Crystal record: VN2F4 (P-1)

The starting structure is a calculated one from the Alexandria database (agm005917142).

The geometry is from rVV10 (our DFT code, 420 eV cutoff) under symmetry constraints. Values from the hybrid HSE06+D3(BJ) (our DFT code) and r2SCAN+D3(BJ) (our DFT code) follow a separate relaxation.

Computing times, on virtual CPUs of a shared AMD EPYC server
Method | k-points | One run
rVV10 (our DFT code) | 13×8×5 | 2.2 min on 1 CPU
r2SCAN+D3(BJ) (our DFT code) | 13×8×5 | 44 s on 2 CPUs
HSE06+D3(BJ) (our DFT code) | 12×8×5 | 3.3 min on 8 CPUs
RPA@r2SCAN (VASP) | n/a | not given
PBEsol+DMFT (w2dynamics) | 12×8×6 | not given
One run is the wall time to compute the 7-atom cell from scratch, at fixed geometry with those k-points, plus any analysis of its bands, orbitals and charges, which differs between methods. The RPA's time for a cell covers about twenty starts of its program, on the primitive cell and several k-meshes, which count as one run. DMFT's k-points and times are for primitive cells, which can have fewer atoms, and one run covers its bands and all the iterations of its loop.

The relaxed crystal lies within 0.1 Å of the higher symmetry P2/m. In a test of crystals so near a higher symmetry, about one in twenty had stopped over 1 meV per atom short of its minimum. HSE06+D3(BJ) (our DFT code): In tests on layered crystals, this functional made a layer's own lattice about 1% too small, and put the layers about 3% too close. Bulk VN2F4 was computed with parallel spins. At its relaxed geometry under rVV10, the lower of two antiparallel starts ends within 15 meV per magnetic atom, so the true order is left open. The geometry comes from the rVV10 functional, which tends to make lattice constants too large, by up to about 3%.

The crystal is triclinic (P-1). Its primitive cell in POSCAR format:
VN2F4
1.0
3.0806 -0.0352 -0.0668
0.0434 4.6618 -0.1758
0.15 0.7298 7.4242
N F V
2 4 1
Direct
0.5017 0.6184 0.4916
0.4983 0.3816 0.5084
0.9997 0.3101 0.8554
0.0003 0.6899 0.1446
0.5011 0.1488 0.1307
0.4989 0.8512 0.8693
0 0 0

V has 6 F at 1.75 to 1.97 Å.

Property | rVV10 | HSE06+D3(BJ) | r2SCAN+D3(BJ)
Band gap (eV) | 1.00 | 4.11 | 1.63
Formation energy (eV/atom) | −2.056 | −2.093 | −2.167
Spin moment per atom (μB) | 0.14 | 0.14 | 0.14
Volume per atom (Å³) | 15.30 | 15.79 | 15.23
Bulk modulus (GPa) | 15 | n/a | 15
Shear modulus (GPa) | 7 | n/a | 7

In rVV10 the valence edge is mainly V d; the conduction edge is mainly V d and F p. In VASP, rVV10 gives a volume per atom of 14.92 Å³. Local-orbital LDA in the program SIESTA disagrees on the volume per atom, giving 12.57 Å³. Dynamical mean-field theory (PBEsol+DMFT in w2dynamics; U = 5.8 eV and J = 0.64 eV on V d; a static U of 12 eV on F p and 6 eV on N p) describes the paramagnet at 600 K. Such results depend on U and J, and some true Mott insulators stay metals. The paramagnet is a metal whose quasiparticles are damped, so its mass enhancement is rough. It has a mass enhancement of 1.0 and unscreened d moments of up to 2.0 μB.

At 0 K, rVV10 finds no imaginary vibration at the zone centre. The RPA's numerical error is about 5 meV per atom in a crystal with a clear gap and 15 in one without (40 in a magnetic metal), or at times three times that, so it doesn't resolve smaller differences. In RPA@r2SCAN (VASP), at the rVV10 geometry and so with some strain energy, this crystal's formation energy from the elements is −1.988 eV/atom.